Relaxed structures: TaNbW6

In TaNbW6, every Nb atom was replaced by Al, Ti or Mo. Each began in the structure of TaNbW6, and the atoms and the lattice relaxed within its symmetry.

TaNbW6 (P4/mmm), relaxed in mBEEF (VASP):
{"group": "P4/mmm", "cell": {"a": 4.469, "c": 6.326}, "sites": [["Nb", "1d", 0.5, 0.5, 0.5], ["Ta", "1a", 0, 0, 0], ["W", "1b", 0, 0, 0.5], ["W", "1c", 0.5, 0.5, 0], ["W", "4i", 0, 0.5, 0.2501]]}

TaNbW6 (P4/mmm), relaxed in LAK (VASP):
{"group": "P4/mmm", "cell": {"a": 4.555, "c": 6.449}, "sites": [["Nb", "1d", 0.5, 0.5, 0.5], ["Ta", "1a", 0, 0, 0], ["W", "1b", 0, 0, 0.5], ["W", "1c", 0.5, 0.5, 0], ["W", "4i", 0, 0.5, 0.2502]]}

TaAlW6 (P4/mmm), relaxed in mBEEF (VASP):
{"group": "P4/mmm", "cell": {"a": 4.434, "c": 6.307}, "sites": [["Al", "1d", 0.5, 0.5, 0.5], ["Ta", "1a", 0, 0, 0], ["W", "1b", 0, 0, 0.5], ["W", "1c", 0.5, 0.5, 0], ["W", "4i", 0, 0.5, 0.2472]]}

TaAlW6 (P4/mmm), relaxed in LAK (VASP):
{"group": "P4/mmm", "cell": {"a": 4.517, "c": 6.394}, "sites": [["Al", "1d", 0.5, 0.5, 0.5], ["Ta", "1a", 0, 0, 0], ["W", "1b", 0, 0, 0.5], ["W", "1c", 0.5, 0.5, 0], ["W", "4i", 0, 0.5, 0.2487]]}

TaTiW6 (P4/mmm), relaxed in mBEEF (VASP):
{"group": "P4/mmm", "cell": {"a": 4.446, "c": 6.294}, "sites": [["Ta", "1a", 0, 0, 0], ["Ti", "1d", 0.5, 0.5, 0.5], ["W", "1b", 0, 0, 0.5], ["W", "1c", 0.5, 0.5, 0], ["W", "4i", 0, 0.5, 0.2508]]}

TaTiW6 (P4/mmm), relaxed in LAK (VASP):
{"group": "P4/mmm", "cell": {"a": 4.525, "c": 6.411}, "sites": [["Ta", "1a", 0, 0, 0], ["Ti", "1d", 0.5, 0.5, 0.5], ["W", "1b", 0, 0, 0.5], ["W", "1c", 0.5, 0.5, 0], ["W", "4i", 0, 0.5, 0.2513]]}

TaMoW6 (P4/mmm), relaxed in mBEEF (VASP):
{"group": "P4/mmm", "cell": {"a": 4.453, "c": 6.289}, "sites": [["Mo", "1d", 0.5, 0.5, 0.5], ["Ta", "1a", 0, 0, 0], ["W", "1b", 0, 0, 0.5], ["W", "1c", 0.5, 0.5, 0], ["W", "4i", 0, 0.5, 0.2521]]}

TaMoW6 (P4/mmm), relaxed in LAK (VASP):
{"group": "P4/mmm", "cell": {"a": 4.532, "c": 6.405}, "sites": [["Mo", "1d", 0.5, 0.5, 0.5], ["Ta", "1a", 0, 0, 0], ["W", "1b", 0, 0, 0.5], ["W", "1c", 0.5, 0.5, 0], ["W", "4i", 0, 0.5, 0.2531]]}
